Relaxed structures: WSSe

One point defect at a time was put into WSSe: Se-on-S antisite; W-on-Se antisite; W vacancy (next to 6 S). The perfect cell has 24 atoms. Its lattice was held, and the atoms relaxed.

A neutral Se-on-S antisite in WSSe (P-6m2), 24-atom cell, relaxed in rev-vdW-DF2 (VASP):
{"group": "P3m1", "cell": {"a": 6.467, "c": 12.753}, "sites": [["S", "1b", "1/3", "2/3", 0.6221], ["S", "3d", 0.3328, 0.1664, 0.6245], ["S", "3d", 0.3334, 0.1667, 0.3802], ["Se", "1a", 0, 0, 0.1335], ["Se", "1a", 0, 0, 0.8646], ["Se", "1b", "1/3", "2/3", 0.3674], ["Se", "3d", 0.0002, 0.5001, 0.8648], ["Se", "3d", 0.5004, 0.0008, 0.1332], ["W", "1a", 0, 0, 0.5021], ["W", "1b", "1/3", "2/3", 0.9992], ["W", "3d", 0.333, 0.1665, 0.9989], ["W", "3d", 0.5015, 0.0029, 0.5022]]}

A neutral W-on-Se antisite in WSSe (P-6m2), 24-atom cell, spin-polarized, relaxed in rev-vdW-DF2 (VASP):
{"group": "P3m1", "cell": {"a": 6.467, "c": 12.753}, "sites": [["S", "1b", "1/3", "2/3", 0.382], ["S", "1b", "1/3", "2/3", 0.6265], ["S", "3d", 0.3298, 0.1649, 0.6264], ["S", "3d", 0.3348, 0.1674, 0.3817], ["Se", "1a", 0, 0, 0.136], ["Se", "3d", 0.0001, 0.5001, 0.1317], ["Se", "3d", 0.0045, 0.5023, 0.8611], ["W", "1a", 0, 0, 0.5025], ["W", "1a", 0, 0, 0.8502], ["W", "1b", "1/3", "2/3", 0.998], ["W", "3d", 0.0006, 0.5003, 0.5046], ["W", "3d", 0.3207, 0.1603, 0.9962]]}

A neutral W vacancy (next to 6 S) in WSSe (P-6m2), 24-atom cell, spin-polarized, relaxed in rev-vdW-DF2 (VASP):
{"group": "P-6m2", "cell": {"a": 6.467, "c": 12.753}, "sites": [["S", "2h", "1/3", "2/3", 0.3819], ["S", "6n", 0.3408, 0.1704, 0.3781], ["Se", "2g", 0, 0, 0.1345], ["Se", "6n", 0.0001, 0.5, 0.1345], ["W", "1c", "1/3", "2/3", 0], ["W", "3j", 0.3332, 0.1666, 0], ["W", "3k", 0.5075, 0.015, 0.5]]}
